Relaxed structures: La3Pt2Zn4

One point defect at a time was put into La3Pt2Zn4: Zn vacancy (next to 1 Pt and 2 Zn); La interstitial; O interstitial. The perfect cell has 27 atoms. Its lattice was held, and the atoms relaxed.

La3Pt2Zn4 (C2/m), relaxed in PBEsol:
{"group": "C2/m", "cell": {"a": 10.885, "b": 4.436, "c": 8.583, "beta": 111.54}, "sites": [["La", "2a", 0, 0, 0], ["La", "4i", 0.1784, 0.5, 0.6534], ["Pt", "4i", 0.104, 0.5, 0.2707], ["Zn", "4i", 0.0374, 0, 0.3762], ["Zn", "4i", 0.2223, 0.5, 0.0537]]}

A neutral Zn vacancy (next to 1 Pt and 2 Zn) in La3Pt2Zn4 (C2/m), 27-atom cell, relaxed in r2SCAN:
26
Lattice="3.022 0 -8.1078 -5.6054 -6.6303 -0.0971 -5.6054 6.6303 -0.0971" pbc="T T T"
La -2.668 -2.102 -8.184
La -2.668 2.102 -8.184
Zn -5.929 -2.242 -7.841
Zn -5.929 2.242 -7.841
Zn -0.228 0 -7.712
Pt -2.2 -4.425 -5.974
Pt -2.2 4.425 -5.974
Pt -2.17 0 -5.948
La 0.014 -2.229 -5.353
La -5.599 0 -5.444
La 0.014 2.229 -5.353
Zn -8.861 0 -5.236
Zn -3.231 -2.23 -5.08
Zn -3.231 2.23 -5.08
Zn -4.883 -2.273 -3.134
Zn 0.632 0 -3.137
Zn -4.883 2.273 -3.134
La -8.158 -2.143 -2.932
La -2.598 0 -2.854
La -8.158 2.143 -2.932
Pt -5.883 0 -2.42
Pt -5.982 -4.437 -2.315
Pt -5.982 4.437 -2.315
Zn -2.354 -2.225 -0.527
Zn -2.354 2.225 -0.527
La -0.011 0 -0.024

A neutral Zn vacancy (next to 1 Pt and 2 Zn) in La3Pt2Zn4 (C2/m), 27-atom cell, relaxed in PBEsol:
26
Lattice="3.1119 0 -7.9989 -5.4422 -6.6547 0.0272 -5.4422 6.6547 0.0272" pbc="T T T"
La -2.438 -2.07 -7.932
La -2.438 2.07 -7.932
Zn -5.654 -2.267 -7.613
Zn -5.654 2.267 -7.613
Zn -0.022 0 -7.502
Pt -2.059 -4.431 -5.823
Pt -1.969 0 -5.75
Pt -2.059 4.431 -5.823
La 0.132 -2.28 -5.222
La -5.342 0 -5.202
La 0.132 2.28 -5.222
Zn -8.549 0 -4.991
Zn -3.026 -2.219 -4.879
Zn -3.026 2.219 -4.879
Zn 0.685 0 -3.109
Zn -4.622 -2.269 -2.909
Zn -4.622 2.269 -2.909
La -7.837 -2.143 -2.726
La -2.437 0 -2.726
La -7.837 2.143 -2.726
Pt -5.646 0 -2.227
Pt -5.707 -4.447 -2.107
Pt -5.707 4.447 -2.107
Zn -2.264 -2.234 -0.453
Zn -2.264 2.234 -0.453
La -0.004 0 -0.05

A neutral La interstitial in La3Pt2Zn4 (C2/m), 27-atom cell, relaxed in r2SCAN:
28
Lattice="3.022 0 -8.1078 -5.6054 -6.6303 -0.0971 -5.6054 6.6303 -0.0971" pbc="T T T"
La 2.809 0 -8.037
Zn -0.544 0 -7.903
Zn -5.558 -2.059 -7.69
Zn -5.558 2.059 -7.69
Zn -3.73 0 -7.491
Pt -2.245 -4.439 -6.062
Pt -2.245 4.439 -6.062
Pt -1.857 0 -5.704
La 0.069 -2.276 -5.494
Zn -3.453 -2.006 -5.499
Zn -3.453 2.006 -5.499
La 0.069 2.276 -5.494
La -5.882 0 -5.324
Zn -8.93 0 -5.123
Zn 0.247 0 -3.522
Zn -5.048 -2.151 -3.263
Zn -5.048 2.151 -3.263
La -2.595 -3.967 -3.208
La -2.595 3.967 -3.208
La -2.752 0 -2.836
Pt -5.96 -4.49 -2.412
Pt -5.96 4.49 -2.412
Pt -5.873 0 -2.071
La -8.632 0 -1.787
Zn -2.392 -2.222 -0.592
Zn -2.392 2.222 -0.592
La -5.454 -2.628 -0.277
La -5.454 2.628 -0.277

A neutral La interstitial in La3Pt2Zn4 (C2/m), 27-atom cell, relaxed in PBEsol:
28
Lattice="3.1119 0 -7.9989 -5.4422 -6.6547 0.0272 -5.4422 6.6547 0.0272" pbc="T T T"
Zn -5.266 -2.059 -7.506
Zn -5.266 2.059 -7.506
Zn 0.051 0 -7.43
Zn -3.68 0 -7.313
Pt -2.151 -4.428 -5.905
Pt -2.151 4.428 -5.905
Pt -1.731 0 -5.609
La 0.119 -2.394 -5.345
Zn -3.288 -1.982 -5.288
Zn -3.288 1.982 -5.288
La 0.119 2.394 -5.345
La -5.713 0 -5.078
Zn -8.771 0 -5.014
Zn 0.059 0 -3.627
Zn -4.836 -2.139 -3.102
Zn -4.836 2.139 -3.102
La -2.417 -3.893 -2.986
La -2.417 3.893 -2.986
La -2.695 0 -2.605
Pt -5.586 -4.493 -2.198
Pt -5.586 4.493 -2.198
Pt -5.721 0 -1.962
La -8.479 0 -1.82
Zn -2.078 -2.229 -0.348
Zn -2.078 2.229 -0.348
La -5.178 -2.437 -0.104
La -5.178 2.437 -0.104
La -0.012 0 -0.022

A neutral O interstitial in La3Pt2Zn4 (C2/m), 27-atom cell, relaxed in r2SCAN:
28
Lattice="3.022 0 -8.1078 -5.6054 -6.6303 -0.0971 -5.6054 6.6303 -0.0971" pbc="T T T"
Zn -5.634 -2.218 -7.676
Zn -0.201 0 -7.746
Zn -5.634 2.218 -7.676
Pt -2.148 -4.459 -6.018
Pt -2.234 0 -6.003
Pt -2.148 4.459 -6.018
Zn -8.968 0 -5.495
La -0.071 -2.191 -5.379
La -5.597 0 -5.436
La -0.071 2.191 -5.379
Zn -3.306 -2.281 -5.187
Zn -3.306 2.281 -5.187
Zn 0.55 0 -3.302
Zn -4.937 -2.254 -3.229
Zn -4.937 2.254 -3.229
La -8.246 -2.028 -2.91
La -2.619 0 -2.922
La -8.246 2.028 -2.91
Pt -6.072 -4.395 -2.408
Pt -6.072 4.395 -2.408
Pt -5.752 0 -2.293
O -9.112 0 -2.085
Zn -2.268 -2.191 -0.477
Zn -2.268 2.191 -0.477
La -10.918 0 -0.448
Zn -7.662 0 -0.444
La -5.502 -2.304 -0.112
La -5.502 2.304 -0.112

A neutral O interstitial in La3Pt2Zn4 (C2/m), 27-atom cell, relaxed in PBEsol:
28
Lattice="3.1119 0 -7.9989 -5.4422 -6.6547 0.0272 -5.4422 6.6547 0.0272" pbc="T T T"
Zn -0.051 0 -7.581
Zn -5.202 -2.217 -7.299
Zn -5.202 2.217 -7.299
Pt -2.021 -4.487 -5.876
Pt -2.155 0 -5.927
Pt -2.021 4.487 -5.876
Zn -8.714 0 -5.273
La -0.053 -2.187 -5.249
La -0.053 2.187 -5.249
Zn -3.219 -2.287 -5.109
La -5.429 0 -5.132
Zn -3.219 2.287 -5.109
Zn 0.593 0 -3.273
Zn -4.734 -2.264 -3.083
Zn -4.734 2.264 -3.083
La -2.488 0 -2.824
La -7.956 -2.026 -2.651
La -7.956 2.026 -2.651
Pt -5.826 -4.425 -2.229
Pt -5.826 4.425 -2.229
Pt -5.469 0 -2.063
O -8.728 0 -1.835
Zn -2.103 -2.174 -0.33
Zn -2.103 2.174 -0.33
La -10.509 0 -0.211
Zn -7.256 0 -0.094
La -5.25 -2.394 -0.036
La -5.25 2.394 -0.036
